Relaxed structures: FeCo3Si4

In FeCo3Si4, one Si atom in 16 (next to 6 Co, 1 Fe and 6 Si) was replaced by Ga, Ge or As. All runs used one cell of 32 atoms, in which the atoms and the lattice relaxed.

FeCo3Si4 (R3), spin-polarized, relaxed in r2SCAN:
{"group": "R3", "cell": {"a": 6.225, "c": 7.605}, "sites": [["Co", "9b", 0.0232, 0.7636, 0.4781], ["Fe", "3a", 0, 0, 0.9999], ["Si", "3a", 0, 0, 0.7021], ["Si", "9b", 0.1067, 0.3961, 0.9096]]}

FeCo3Si4 (R3), spin-polarized, relaxed in HSE06 (doubtful):
{"group": "R3", "cell": {"a": 6.247, "c": 7.628}, "sites": [["Co", "9b", 0.0956, 0.6843, 0.1874], ["Fe", "3a", 0, 0, 0.0031], ["Si", "3a", 0, 0, 0.2966], ["Si", "9b", 0.0458, 0.2724, 0.7576]]}

Ga substituting for Si (next to 6 Co, 1 Fe and 6 Si) in FeCo3Si4 (R3), 1 in 16, spin-polarized, relaxed in r2SCAN:
{"group": "R3", "cell": {"a": 12.506, "c": 7.654}, "sites": [["Co", "9b", 0.0476, 0.7052, 0.8116], ["Co", "9b", 0.0487, 0.2079, 0.8149], ["Co", "9b", 0.1362, 0.0123, 0.4724], ["Co", "9b", 0.1563, 0.452, 0.8116], ["Fe", "3a", 0, 0, 0.006], ["Fe", "9b", 0.1652, 0.8317, 0.3322], ["Ga", "3a", 0, 0, 0.699], ["Si", "9b", 0.022, 0.8866, 0.2456], ["Si", "9b", 0.023, 0.3866, 0.2435], ["Si", "9b", 0.0311, 0.8128, 0.5733], ["Si", "9b", 0.1663, 0.8326, 0.0368], ["Si", "9b", 0.1899, 0.7199, 0.5766]]}

Ga substituting for Si (next to 6 Co, 1 Fe and 6 Si) in FeCo3Si4 (R3), 1 in 16, spin-polarized, relaxed in PBEsol:
{"group": "R3", "cell": {"a": 12.451, "c": 7.65}, "sites": [["Co", "9b", 0.0109, 0.6286, 0.5218], ["Co", "9b", 0.0122, 0.1329, 0.5283], ["Co", "9b", 0.0372, 0.2156, 0.8555], ["Co", "9b", 0.1754, 0.4593, 0.8515], ["Fe", "3a", 0, 0, 0.9929], ["Fe", "9b", 0.0006, 0.5009, 0.0004], ["Ga", "3a", 0, 0, 0.299], ["Si", "9b", 0.0006, 0.5008, 0.2972], ["Si", "9b", 0.0535, 0.8565, 0.09], ["Si", "9b", 0.054, 0.3565, 0.0895], ["Si", "9b", 0.1357, 0.1133, 0.7569], ["Si", "9b", 0.1453, 0.6985, 0.0914]]}

Ga substituting for Si (next to 6 Co, 1 Fe and 6 Si) in FeCo3Si4 (R3), 1 in 16, spin-polarized, relaxed in HSE06:
{"group": "R3", "cell": {"a": 12.482, "c": 7.686}, "sites": [["Co", "9b", 0.0079, 0.628, 0.521], ["Co", "9b", 0.0093, 0.1311, 0.5272], ["Co", "9b", 0.0386, 0.2145, 0.8546], ["Co", "9b", 0.1731, 0.4583, 0.8508], ["Fe", "3a", 0, 0, 0.9938], ["Fe", "9b", 0.0009, 0.501, 0.0046], ["Ga", "3a", 0, 0, 0.2966], ["Si", "9b", 0.0005, 0.501, 0.2968], ["Si", "9b", 0.0531, 0.857, 0.0897], ["Si", "9b", 0.0537, 0.3569, 0.0895], ["Si", "9b", 0.1367, 0.1139, 0.7578], ["Si", "9b", 0.1452, 0.6983, 0.091]]}

Ge substituting for Si (next to 6 Co, 1 Fe and 6 Si) in FeCo3Si4 (R3), 1 in 16, spin-polarized, relaxed in r2SCAN:
{"group": "R3", "cell": {"a": 12.499, "c": 7.628}, "sites": [["Co", "9b", 0.0112, 0.1339, 0.5253], ["Co", "9b", 0.0118, 0.6274, 0.5227], ["Co", "9b", 0.0359, 0.2137, 0.8547], ["Co", "9b", 0.1753, 0.4611, 0.8524], ["Fe", "3a", 0, 0, 0.9986], ["Fe", "9b", 0.0007, 0.5011, 0], ["Ge", "3a", 0, 0, 0.3012], ["Si", "9b", 0.0531, 0.3559, 0.0902], ["Si", "9b", 0.0537, 0.854, 0.0883], ["Si", "9b", 0.1361, 0.1144, 0.7558], ["Si", "9b", 0.1429, 0.6982, 0.0936], ["Si", "9b", 0.1658, 0.8324, 0.6302]]}

Ge substituting for Si (next to 6 Co, 1 Fe and 6 Si) in FeCo3Si4 (R3), 1 in 16, spin-polarized, relaxed in PBEsol:
{"group": "R3", "cell": {"a": 12.463, "c": 7.629}, "sites": [["Co", "9b", 0.0118, 0.6287, 0.5218], ["Co", "9b", 0.0119, 0.1316, 0.5257], ["Co", "9b", 0.0368, 0.2157, 0.8548], ["Co", "9b", 0.1768, 0.4608, 0.8533], ["Fe", "3a", 0, 0, 0.9968], ["Fe", "9b", 0.0007, 0.5009, 0.9999], ["Ge", "3a", 0, 0, 0.2992], ["Si", "9b", 0.0002, 0.5001, 0.2973], ["Si", "9b", 0.0536, 0.356, 0.09], ["Si", "9b", 0.0542, 0.8553, 0.0885], ["Si", "9b", 0.1357, 0.1134, 0.7574], ["Si", "9b", 0.1436, 0.6986, 0.0924]]}

Ge substituting for Si (next to 6 Co, 1 Fe and 6 Si) in FeCo3Si4 (R3), 1 in 16, spin-polarized, relaxed in HSE06 (doubtful):
{"group": "R3", "cell": {"a": 12.522, "c": 7.661}, "sites": [["Co", "9b", 0.0084, 0.6274, 0.5209], ["Co", "9b", 0.0085, 0.1295, 0.5244], ["Co", "9b", 0.0386, 0.2144, 0.8539], ["Co", "9b", 0.1739, 0.4595, 0.8523], ["Fe", "3a", 0, 0, 0.9986], ["Fe", "9b", 0.0006, 0.5008, 0.0039], ["Ge", "3a", 0, 0, 0.2968], ["Si", "9b", 0.0002, 0.5002, 0.2967], ["Si", "9b", 0.0532, 0.3564, 0.0901], ["Si", "9b", 0.0539, 0.8556, 0.0885], ["Si", "9b", 0.1364, 0.1137, 0.7581], ["Si", "9b", 0.1432, 0.6979, 0.0924]]}

As substituting for Si (next to 6 Co, 1 Fe and 6 Si) in FeCo3Si4 (R3), 1 in 16, spin-polarized, relaxed in r2SCAN:
{"group": "R3", "cell": {"a": 12.533, "c": 7.584}, "sites": [["As", "3a", 0, 0, 0.6981], ["Co", "9b", 0.0464, 0.2029, 0.8129], ["Co", "9b", 0.0506, 0.7041, 0.8111], ["Co", "9b", 0.1326, 0.0103, 0.4767], ["Co", "9b", 0.155, 0.4542, 0.8126], ["Fe", "3a", 0, 0, 0.9983], ["Fe", "9b", 0.1671, 0.8327, 0.3341], ["Si", "9b", 0.0007, 0.5005, 0.702], ["Si", "9b", 0.0215, 0.3855, 0.2433], ["Si", "9b", 0.0216, 0.8851, 0.2426], ["Si", "9b", 0.0317, 0.8078, 0.573], ["Si", "9b", 0.1859, 0.7208, 0.5799]]}

As substituting for Si (next to 6 Co, 1 Fe and 6 Si) in FeCo3Si4 (R3), 1 in 16, spin-polarized, relaxed in PBEsol:
{"group": "R3", "cell": {"a": 12.482, "c": 7.607}, "sites": [["As", "3a", 0, 0, 0.7001], ["Co", "9b", 0.0491, 0.2044, 0.8117], ["Co", "9b", 0.0507, 0.7046, 0.8118], ["Co", "9b", 0.1305, 0.0116, 0.4764], ["Co", "9b", 0.1538, 0.451, 0.8126], ["Fe", "3a", 0, 0, 0.9999], ["Fe", "9b", 0.1666, 0.8322, 0.334], ["Si", "9b", 0.0004, 0.4998, 0.7025], ["Si", "9b", 0.0222, 0.3866, 0.243], ["Si", "9b", 0.0222, 0.8865, 0.2419], ["Si", "9b", 0.032, 0.8085, 0.5733], ["Si", "9b", 0.1874, 0.7214, 0.5798]]}

As substituting for Si (next to 6 Co, 1 Fe and 6 Si) in FeCo3Si4 (R3), 1 in 16, spin-polarized, relaxed in HSE06 (doubtful):
{"group": "R3", "cell": {"a": 12.554, "c": 7.655}, "sites": [["As", "3a", 0, 0, 0.2976], ["Co", "9b", 0.0083, 0.1284, 0.5226], ["Co", "9b", 0.0085, 0.6265, 0.5211], ["Co", "9b", 0.0383, 0.2142, 0.8535], ["Co", "9b", 0.1743, 0.4604, 0.8532], ["Fe", "3a", 0, 0, 0.003], ["Fe", "9b", 0.0004, 0.5008, 0.0033], ["Si", "9b", 0.0526, 0.3559, 0.0903], ["Si", "9b", 0.0548, 0.8542, 0.0866], ["Si", "9b", 0.1362, 0.1139, 0.7583], ["Si", "9b", 0.1415, 0.6975, 0.0943], ["Si", "9b", 0.1664, 0.3337, 0.6298]]}
